Relaxed structures: Sc6Ru5Fe

In Sc6Ru5Fe, one Ru atom in 10 (site 1 of 3) was replaced by Ni, Pd or Os. All runs used one cell of 24 atoms, in which the atoms and the lattice relaxed.

Sc6Ru5Fe (C2/m), spin-polarized, relaxed in r2SCAN (doubtful: the cells may be in different spin or electronic states, so their differences needn't come from the stated change):
{"group": "C2/m", "cell": {"a": 7.897, "b": 13.468, "c": 4.532, "beta": 125.0}, "sites": [["Fe", "2c", 0, 0, 0.5], ["Ru", "2b", 0, 0.5, 0], ["Ru", "4g", 0, 0.16, 0], ["Ru", "4h", 0, 0.3323, 0.5], ["Sc", "4i", 0.24, 0.5, 0.7399], ["Sc", "8j", 0.2441, 0.3305, 0.2441]]}

Sc6Ru5Fe (C2/m), spin-polarized, relaxed in PBEsol:
{"group": "C2/m", "cell": {"a": 7.754, "b": 13.416, "c": 4.467, "beta": 125.16}, "sites": [["Fe", "2c", 0, 0, 0.5], ["Ru", "2b", 0, 0.5, 0], ["Ru", "4g", 0, 0.1625, 0], ["Ru", "4h", 0, 0.3329, 0.5], ["Sc", "4i", 0.2464, 0.5, 0.7463], ["Sc", "8j", 0.2479, 0.3319, 0.2479]]}

Ni substituting for Ru (site 1 of 3) in Sc6Ru5Fe (C2/m), 1 in 10, spin-polarized, relaxed in PBEsol:
{"group": "C2/m", "cell": {"a": 7.756, "b": 13.372, "c": 7.752, "beta": 109.94}, "sites": [["Fe", "4i", 0.2479, 0, 0.2534], ["Ni", "2b", 0, 0.5, 0], ["Ru", "2c", 0, 0, 0.5], ["Ru", "4g", 0, 0.1631, 0], ["Ru", "4h", 0, 0.3375, 0.5], ["Ru", "8j", 0.2483, 0.3337, 0.248], ["Sc", "4i", 0.1257, 0, 0.8742], ["Sc", "4i", 0.1261, 0.5, 0.3742], ["Sc", "8j", 0.1239, 0.1677, 0.3758], ["Sc", "8j", 0.125, 0.332, 0.8753]]}

Pd substituting for Ru (site 1 of 3) in Sc6Ru5Fe (C2/m), 1 in 10, spin-polarized, relaxed in r2SCAN (doubtful: the cells may be in different spin or electronic states, so their differences needn't come from the stated change):
{"group": "C2/m", "cell": {"a": 7.895, "b": 13.607, "c": 7.894, "beta": 110.38}, "sites": [["Fe", "4i", 0.2493, 0.5, 0.7496], ["Pd", "2b", 0, 0.5, 0], ["Ru", "2c", 0, 0, 0.5], ["Ru", "4g", 0, 0.1613, 0], ["Ru", "4h", 0, 0.339, 0.5], ["Ru", "8j", 0.249, 0.3331, 0.2489], ["Sc", "4i", 0.1226, 0, 0.8667], ["Sc", "4i", 0.1331, 0.5, 0.3772], ["Sc", "8j", 0.1227, 0.1703, 0.3779], ["Sc", "8j", 0.1243, 0.3274, 0.8752]]}

Pd substituting for Ru (site 1 of 3) in Sc6Ru5Fe (C2/m), 1 in 10, spin-polarized, relaxed in PBEsol:
{"group": "C2/m", "cell": {"a": 7.777, "b": 13.427, "c": 7.773, "beta": 109.87}, "sites": [["Fe", "4i", 0.2492, 0, 0.2521], ["Pd", "2b", 0, 0.5, 0], ["Ru", "2c", 0, 0, 0.5], ["Ru", "4g", 0, 0.1632, 0], ["Ru", "4h", 0, 0.3372, 0.5], ["Ru", "8j", 0.2488, 0.3336, 0.2488], ["Sc", "4i", 0.1201, 0, 0.8715], ["Sc", "4i", 0.1287, 0.5, 0.3799], ["Sc", "8j", 0.124, 0.1679, 0.3762], ["Sc", "8j", 0.1262, 0.33, 0.8735]]}

Os substituting for Ru (site 1 of 3) in Sc6Ru5Fe (C2/m), 1 in 10, spin-polarized, relaxed in r2SCAN (doubtful: the cells may be in different spin or electronic states, so their differences needn't come from the stated change):
{"group": "C2/m", "cell": {"a": 7.869, "b": 13.621, "c": 7.869, "beta": 110.44}, "sites": [["Fe", "4i", 0.2491, 0.5, 0.7512], ["Os", "2b", 0, 0.5, 0], ["Ru", "2c", 0, 0, 0.5], ["Ru", "4g", 0, 0.1611, 0], ["Ru", "4h", 0, 0.3385, 0.5], ["Ru", "8j", 0.2498, 0.1678, 0.7497], ["Sc", "4i", 0.1296, 0, 0.8695], ["Sc", "4i", 0.1304, 0.5, 0.3704], ["Sc", "8j", 0.1223, 0.3302, 0.8777], ["Sc", "8j", 0.1226, 0.17, 0.3775]]}

Os substituting for Ru (site 1 of 3) in Sc6Ru5Fe (C2/m), 1 in 10, spin-polarized, relaxed in PBEsol:
{"group": "C2/m", "cell": {"a": 7.756, "b": 13.43, "c": 7.752, "beta": 109.51}, "sites": [["Fe", "4i", 0.2469, 0.5, 0.7541], ["Os", "2b", 0, 0.5, 0], ["Ru", "2c", 0, 0, 0.5], ["Ru", "4g", 0, 0.1624, 0], ["Ru", "4h", 0, 0.3369, 0.5], ["Ru", "8j", 0.2499, 0.1669, 0.7497], ["Sc", "4i", 0.1256, 0, 0.8719], ["Sc", "4i", 0.1277, 0.5, 0.3747], ["Sc", "8j", 0.1237, 0.3316, 0.876], ["Sc", "8j", 0.1244, 0.1681, 0.376]]}
